Relaxed structures: Sr2ZrAlO6

One point defect at a time was put into Sr2ZrAlO6: O vacancy; Sr vacancy; Zr-on-Sr antisite. The perfect cell has 30 atoms. Its lattice was held, and the atoms relaxed.

Sr2ZrAlO6 (Fm-3m), relaxed in PBEsol:
{"group": "Fm-3m", "cell": {"a": 7.905}, "sites": [["Al", "4a", 0, 0, 0], ["O", "24e", 0, 0, 0.2391], ["Sr", "8c", 0.25, 0.25, 0.25], ["Zr", "4b", 0, 0, 0.5]]}

Sr2ZrAlO6 (Fm-3m), relaxed in r2SCAN+D3(BJ):
{"group": "Fm-3m", "cell": {"a": 7.907}, "sites": [["Al", "4a", 0, 0, 0], ["O", "24e", 0, 0, 0.2387], ["Sr", "8c", 0.25, 0.25, 0.25], ["Zr", "4b", 0, 0, 0.5]]}

A neutral O vacancy in Sr2ZrAlO6 (Fm-3m), 30-atom cell, relaxed in r2SCAN:
29
Lattice="3.9656 0 3.9656 3.9656 0 -3.9656 0 11.8967 3.9656" pbc="T T T"
O 3.992 0.027 -2.096
O 3.528 3.963 -1.905
O 4.26 2.204 -0.055
O 4.26 5.722 -0.055
O 1.906 0.14 -0.044
Al 3.764 3.963 0.032
Zr 3.991 7.954 -0.033
O 3.988 9.985 -0.032
O 2.02 3.963 0.413
Sr 5.941 1.849 1.942
O 4.159 3.963 1.935
Sr 5.941 6.077 1.942
O 3.944 0.036 2.038
Sr 2.012 1.777 1.98
Sr 2.012 6.149 1.98
O 3.944 7.89 2.038
Sr 1.989 9.926 1.955
Sr 5.955 9.897 1.955
Al 3.952 -0.001 3.94
O 3.765 1.96 3.943
O 3.765 5.966 3.943
O 5.872 7.786 3.921
Al 3.952 7.927 3.94
O 3.988 9.838 3.933
Zr 3.991 11.869 3.933
Zr 4.094 3.963 4.017
O 2.067 7.992 3.961
O 6.033 11.831 3.961
O 3.992 7.898 5.835

A neutral O vacancy in Sr2ZrAlO6 (Fm-3m), 30-atom cell, relaxed in PBEsol:
29
Lattice="3.9527 0 3.9526 3.9527 0 -3.9526 0 11.8578 3.9526" pbc="T T T"
O 3.987 0.028 -2.09
O 3.509 3.95 -1.896
O 1.898 0.148 -0.056
O 4.249 2.182 -0.057
O 4.249 5.718 -0.057
Al 3.764 3.95 0.038
Zr 3.972 7.922 -0.035
O 3.973 9.95 -0.036
O 2.021 3.95 0.464
Sr 5.926 1.843 1.923
O 4.206 3.95 1.931
Sr 5.925 6.057 1.923
Sr 1.976 9.897 1.948
Sr 5.928 9.861 1.948
O 3.919 0.036 2.026
Sr 2.003 1.758 1.979
Sr 2.003 6.142 1.979
O 3.919 7.864 2.026
Al 3.938 0.001 3.924
O 3.735 1.96 3.926
O 3.735 5.94 3.926
O 5.851 7.752 3.897
Al 3.938 7.899 3.924
O 3.973 9.808 3.917
Zr 3.972 11.836 3.918
Zr 4.092 3.95 4.009
O 2.056 7.971 3.956
O 6.008 11.786 3.956
O 3.987 7.872 5.815

A neutral Sr vacancy in Sr2ZrAlO6 (Fm-3m), 30-atom cell, relaxed in r2SCAN:
{"group": "I-4m2", "cell": {"a": 5.608, "c": 23.793}, "sites": [["Al", "2a", 0, 0, 0], ["Al", "4e", 0, 0, 0.3334], ["O", "4e", 0, 0, 0.0801], ["O", "4e", 0, 0, 0.2558], ["O", "4e", 0, 0, 0.4134], ["O", "8g", 0.2382, 0.2382, 0], ["O", "16j", 0.2329, 0.2447, 0.3364], ["Sr", "2c", 0, 0.5, 0.25], ["Sr", "4f", 0, 0.5, 0.0829], ["Sr", "4f", 0, 0.5, 0.5876], ["Zr", "2b", 0, 0, 0.5], ["Zr", "4e", 0, 0, 0.1708]]}

A neutral Sr vacancy in Sr2ZrAlO6 (Fm-3m), 30-atom cell, relaxed in PBEsol:
{"group": "I-4m2", "cell": {"a": 5.59, "c": 23.716}, "sites": [["Al", "2b", 0, 0, 0.5], ["Al", "4e", 0, 0, 0.1665], ["O", "4e", 0, 0, 0.0865], ["O", "4e", 0, 0, 0.2444], ["O", "4e", 0, 0, 0.4198], ["O", "8g", 0.2386, 0.2386, 0.5], ["O", "16j", 0.2332, 0.2451, 0.1634], ["Sr", "2c", 0, 0.5, 0.25], ["Sr", "4f", 0, 0.5, 0.0831], ["Sr", "4f", 0, 0.5, 0.5877], ["Zr", "2a", 0, 0, 0], ["Zr", "4e", 0, 0, 0.3294]]}

A neutral Zr-on-Sr antisite in Sr2ZrAlO6 (Fm-3m), 30-atom cell, relaxed in r2SCAN:
30
Lattice="3.9656 0 3.9656 3.9656 0 -3.9656 0 11.8967 3.9656" pbc="T T T"
O 4.532 0.293 -1.99
O 4.417 3.626 -1.889
O 2.009 4.115 -0.292
Zr 4.062 0.006 -0.002
Al 3.939 3.923 -0.034
O 4.036 5.806 0.01
Zr 3.959 7.931 -0.015
O 3.882 10.057 0
O 3.511 2.06 0.081
O 6.083 0.137 0.426
O 5.799 3.83 0.428
Zr 1.982 1.982 1.499
Sr 1.941 5.903 1.911
Sr 5.979 9.957 1.912
Sr 5.938 1.983 2.04
O 3.383 3.66 1.98
Sr 5.899 6.043 1.972
Sr 2.018 9.819 1.973
O 3.498 0.352 2.077
O 3.958 7.936 2.066
O 1.944 11.748 3.672
Al 3.98 0.044 3.936
Zr 3.857 3.958 3.968
O 3.836 5.981 3.979
O 5.853 7.836 3.965
Al 3.959 7.931 3.962
O 2.066 8.025 3.969
O 4.082 9.88 3.988
O 4.411 1.906 4.053
O 3.962 7.927 5.86

A neutral Zr-on-Sr antisite in Sr2ZrAlO6 (Fm-3m), 30-atom cell, relaxed in PBEsol:
30
Lattice="3.9527 0 3.9526 3.9527 0 -3.9526 0 11.8578 3.9526" pbc="T T T"
O 4.523 0.299 -1.983
O 4.417 3.601 -1.886
O 1.999 4.122 -0.299
Zr 4.045 0.007 0.001
Al 3.926 3.911 -0.027
O 4.038 5.792 0.009
Zr 3.946 7.905 -0.016
O 3.854 10.019 0.005
O 3.481 2.05 0.075
O 6.057 0.143 0.434
O 5.788 3.81 0.434
Zr 1.971 1.976 1.503
Sr 1.935 5.88 1.9
Sr 5.958 9.93 1.9
Sr 5.922 1.976 2.04
O 3.369 3.651 1.971
Sr 5.879 6.03 1.961
Sr 2.013 9.78 1.96
O 3.475 0.354 2.067
O 3.947 7.907 2.057
O 1.941 11.688 3.653
Al 3.967 0.042 3.926
Al 3.946 7.905 3.949
O 4.412 1.902 4.029
Zr 3.848 3.945 3.955
O 3.809 5.96 3.972
O 5.837 7.795 3.957
O 2.056 8.015 3.955
O 4.083 9.85 3.976
O 3.946 7.904 5.843

A neutral Zr-on-Sr antisite in Sr2ZrAlO6 (Fm-3m), 30-atom cell, relaxed in r2SCAN+D3(BJ):
30
Lattice="3.9534 0 3.9534 3.9534 0 -3.9534 0 11.8603 3.9534" pbc="T T T"
O 4.517 0.295 -1.985
O 4.408 3.609 -1.882
O 2.004 4.104 -0.296
Zr 4.048 0.005 0
Al 3.926 3.911 -0.03
O 4.027 5.788 0.003
Zr 3.947 7.907 -0.015
O 3.868 10.026 0.003
O 3.5 2.053 0.083
O 6.065 0.137 0.426
O 5.782 3.816 0.427
Zr 1.971 1.977 1.501
Sr 1.935 5.892 1.908
Sr 5.959 9.922 1.909
Sr 5.924 1.977 2.033
O 3.376 3.657 1.968
Sr 5.881 6.025 1.966
Sr 2.013 9.788 1.966
O 3.487 0.345 2.072
O 3.946 7.906 2.06
O 1.937 11.71 3.658
Al 3.968 0.043 3.924
Al 3.947 7.907 3.949
O 4.394 1.9 4.037
Zr 3.846 3.948 3.954
O 3.822 5.966 3.971
O 5.834 7.811 3.954
O 2.06 8.004 3.954
O 4.072 9.847 3.97
O 3.947 7.907 5.84
